Relaxed structures: Sn3Si5

The amount of B in Sn3Si5 was varied, by putting it in place of one Si atom (site 10 of 10) in cells of 32 and 16 atoms. In each cell the atoms and the lattice relaxed.

Sn3Si5 (Pm), relaxed in r2SCAN (VASP):
{"group": "Pm", "cell": {"a": 7.192, "b": 4.13, "c": 13.75, "beta": 99.91}, "sites": [["Si", "1a", 0.1677, 0, 0.5565], ["Si", "1a", 0.4606, 0, 0.3217], ["Si", "1a", 0.711, 0, 0.0789], ["Si", "1a", 0.8718, 0, 0.6088], ["Si", "1b", 0.1148, 0.5, 0.8876], ["Si", "1b", 0.1654, 0.5, 0.0644], ["Si", "1b", 0.634, 0.5, 0.3724], ["Si", "1b", 0.7044, 0.5, 0.5504], ["Si", "1b", 0.8758, 0.5, 0.1306], ["Si", "1b", 0.9217, 0.5, 0.3043], ["Sn", "1a", 0.1219, 0, 0.3684], ["Sn", "1a", 0.3752, 0, 0.1289], ["Sn", "1a", 0.6386, 0, 0.8922], ["Sn", "1a", 0.9462, 0, 0.8028], ["Sn", "1b", 0.3735, 0.5, 0.6132], ["Sn", "1b", 0.4175, 0.5, 0.819]]}

Sn3Si5 (Pm), relaxed in PBE (VASP):
{"group": "Pm", "cell": {"a": 7.251, "b": 4.16, "c": 13.859, "beta": 99.87}, "sites": [["Si", "1a", 0.1669, 0, 0.5561], ["Si", "1a", 0.4613, 0, 0.322], ["Si", "1a", 0.7121, 0, 0.0797], ["Si", "1a", 0.8712, 0, 0.6079], ["Si", "1b", 0.1143, 0.5, 0.8884], ["Si", "1b", 0.1646, 0.5, 0.0649], ["Si", "1b", 0.634, 0.5, 0.3721], ["Si", "1b", 0.7046, 0.5, 0.5498], ["Si", "1b", 0.8758, 0.5, 0.131], ["Si", "1b", 0.921, 0.5, 0.3043], ["Sn", "1a", 0.1216, 0, 0.3679], ["Sn", "1a", 0.3751, 0, 0.129], ["Sn", "1a", 0.6403, 0, 0.8929], ["Sn", "1a", 0.9473, 0, 0.8021], ["Sn", "1b", 0.3731, 0.5, 0.6127], ["Sn", "1b", 0.4168, 0.5, 0.8191]]}

Sn3Si5 (Pm), relaxed in optB88-vdW (CP2K):
{"group": "Pm", "cell": {"a": 7.275, "b": 4.178, "c": 13.89, "beta": 99.89}, "sites": [["Si", "1a", 0.1667, 0, 0.5562], ["Si", "1a", 0.4608, 0, 0.3219], ["Si", "1a", 0.7121, 0, 0.0791], ["Si", "1a", 0.8719, 0, 0.608], ["Si", "1b", 0.1153, 0.5, 0.8881], ["Si", "1b", 0.165, 0.5, 0.0648], ["Si", "1b", 0.6344, 0.5, 0.3721], ["Si", "1b", 0.7049, 0.5, 0.5496], ["Si", "1b", 0.8757, 0.5, 0.1308], ["Si", "1b", 0.9209, 0.5, 0.3039], ["Sn", "1a", 0.1207, 0, 0.3681], ["Sn", "1a", 0.3755, 0, 0.129], ["Sn", "1a", 0.6388, 0, 0.8921], ["Sn", "1a", 0.9462, 0, 0.8032], ["Sn", "1b", 0.3725, 0.5, 0.6132], ["Sn", "1b", 0.4186, 0.5, 0.8199]]}

B substituting for Si (site 10 of 10) in Sn3Si5 (Pm), 5% B, relaxed in r2SCAN (VASP):
32
Lattice="0 -8.1175 0 7.1333 -4.0587 0.0181 -2.3436 4.0587 13.504" pbc="T T T"
B 0.986 -6.088 0.892
Si 1.047 -2.029 0.9
Si 4.866 -8.135 1.113
Si 4.866 -4.041 1.113
Si 6.144 -10.147 1.691
Sn 2.264 -7.946 1.666
Sn 2.264 -4.23 1.666
Si 5.939 -6.088 1.758
Si 5.892 -10.147 4.046
Si 5.862 -6.088 4.106
Si 2.529 -8.104 4.283
Si 2.529 -4.072 4.283
Si 3.65 -6.088 5.027
Sn 0.02 -4.064 4.963
Si 3.666 -2.029 4.976
Sn 0.02 0.005 4.963
Si 3.744 -6.088 7.43
Si 3.744 -2.029 7.427
Si -0.107 -4.063 7.5
Si -0.107 0.004 7.5
Si 4.803 -8.107 8.26
Sn 1.245 -6.088 8.287
Si 4.803 -4.069 8.26
Sn 1.228 -2.029 8.287
Sn 4.915 -8.058 10.896
Sn 4.915 -4.118 10.896
Sn 1.061 -6.088 11.058
Sn 0.927 -2.029 11.07
Si -1.275 2.029 12.028
Sn 2.486 -4.013 12.102
Sn 2.486 -0.046 12.102
Si -1.3 -2.029 12.321

B substituting for Si (site 10 of 10) in Sn3Si5 (Pm), 5% B, relaxed in PBE (VASP):
32
Lattice="0 -8.1739 0 7.1848 -4.0869 0.0175 -2.3618 4.0869 13.6056" pbc="T T T"
B 0.985 -6.13 0.908
Si 1.05 -2.043 0.91
Si 4.904 -8.19 1.129
Si 4.904 -4.071 1.129
Si 6.19 -10.217 1.702
Sn 2.276 -7.997 1.675
Sn 2.276 -4.264 1.675
Si 5.981 -6.13 1.775
Si 5.931 -10.217 4.07
Si 5.904 -6.13 4.136
Si 2.552 -8.16 4.313
Si 2.552 -4.101 4.313
Sn 0.021 -4.094 4.996
Si 3.695 -2.043 5.008
Sn 0.021 0.007 4.996
Si 3.679 -6.13 5.061
Si 3.773 -6.13 7.478
Si 3.774 -2.043 7.476
Si -0.11 -4.096 7.553
Si -0.11 0.009 7.553
Si 4.839 -8.163 8.312
Si 4.839 -4.098 8.312
Sn 1.233 -2.043 8.338
Sn 1.257 -6.13 8.356
Sn 4.958 -8.114 10.973
Sn 4.958 -4.147 10.973
Sn 1.077 -6.13 11.159
Sn 0.902 -2.043 11.151
Si -1.283 2.043 12.124
Sn 2.51 -4.02 12.198
Sn 2.51 -0.067 12.198
Si -1.332 -2.043 12.433

B substituting for Si (site 10 of 10) in Sn3Si5 (Pm), 5% B, relaxed in optB88-vdW (CP2K):
32
Lattice="0 -8.2101 0 7.2092 -4.105 0.0206 -2.3642 4.105 13.6442" pbc="T T T"
B 0.981 -6.158 0.901
Si 1.053 -2.053 0.911
Si 4.928 -8.226 1.129
Si 4.928 -4.089 1.129
Si 6.212 -10.263 1.715
Sn 2.289 -8.038 1.685
Sn 2.289 -4.277 1.685
Si 6.004 -6.158 1.781
Si 5.961 -10.263 4.086
Si 5.927 -6.158 4.145
Si 2.563 -8.196 4.33
Si 2.563 -4.119 4.33
Sn 0.019 -4.108 5.014
Si 3.713 -2.053 5.021
Sn 0.019 0.003 5.014
Si 3.696 -6.158 5.076
Si 3.789 -6.158 7.497
Si 3.791 -2.053 7.495
Si -0.111 -4.109 7.575
Si -0.111 0.004 7.575
Si 4.858 -8.199 8.333
Si 4.858 -4.116 8.333
Sn 1.253 -6.158 8.376
Sn 1.235 -2.053 8.374
Sn 4.965 -8.153 11.016
Sn 4.965 -4.162 11.016
Sn 1.078 -6.158 11.186
Sn 0.944 -2.053 11.203
Sn 2.518 -4.06 12.231
Sn 2.518 -0.045 12.231
Si -1.287 2.053 12.158
Si -1.315 -2.053 12.462

B substituting for Si (site 10 of 10) in Sn3Si5 (Pm), 10% B, relaxed in r2SCAN (VASP):
16
Lattice="0 -4.0234 0 -7.0376 0 -0.0102 2.327 0 -13.4465" pbc="T T T"
B -3.734 -2.012 -12.56
Si 0.081 0 -12.321
Sn -2.596 0 -11.878
Si 1.343 -2.012 -11.8
Si 1.1 -2.012 -9.447
Si -2.214 0 -9.254
Si -1.1 -2.012 -8.522
Sn -4.681 0 -8.527
Si -1.011 -2.012 -6.081
Si -4.818 0 -5.999
Sn -3.487 -2.012 -5.203
Si 0.026 0 -5.228
Sn 0.182 0 -2.585
Sn -3.797 -2.012 -2.432
Sn -2.262 0 -1.378
Si -6.034 -2.012 -1.157

B substituting for Si (site 10 of 10) in Sn3Si5 (Pm), 10% B, relaxed in PBE (VASP):
16
Lattice="0 -4.0483 0 -7.0801 0 -0.0079 2.3455 0 -13.5588" pbc="T T T"
B -3.761 -2.024 -12.652
Si 0.085 0 -12.411
Sn -2.619 0 -11.983
Si 1.354 -2.024 -11.897
Si 1.108 -2.024 -9.531
Si -2.218 0 -9.336
Si -1.102 -2.024 -8.597
Sn -4.703 0 -8.6
Si -1.012 -2.024 -6.142
Si -4.845 0 -6.052
Si 0.031 0 -5.284
Sn -3.505 -2.024 -5.244
Sn 0.207 0 -2.616
Sn -3.835 -2.024 -2.441
Sn -2.259 0 -1.38
Si -6.089 -2.024 -1.142

B substituting for Si (site 10 of 10) in Sn3Si5 (Pm), 10% B, relaxed in optB88-vdW (CP2K):
16
Lattice="0 -4.0706 0 -7.1121 0 -0.0131 2.3462 0 -13.5977" pbc="T T T"
B -3.797 -2.035 -12.707
Si 0.09 0 -12.454
Sn -2.629 0 -12.013
Si 1.354 -2.035 -11.925
Si 1.114 -2.035 -9.555
Si -2.236 0 -9.359
Si -1.109 -2.035 -8.629
Sn -4.734 0 -8.624
Si -1.021 -2.035 -6.166
Si -4.874 0 -6.071
Sn -3.533 -2.035 -5.263
Si 0.026 0 -5.307
Sn 0.175 0 -2.613
Sn -3.832 -2.035 -2.448
Sn -2.286 0 -1.385
Si -6.106 -2.035 -1.161
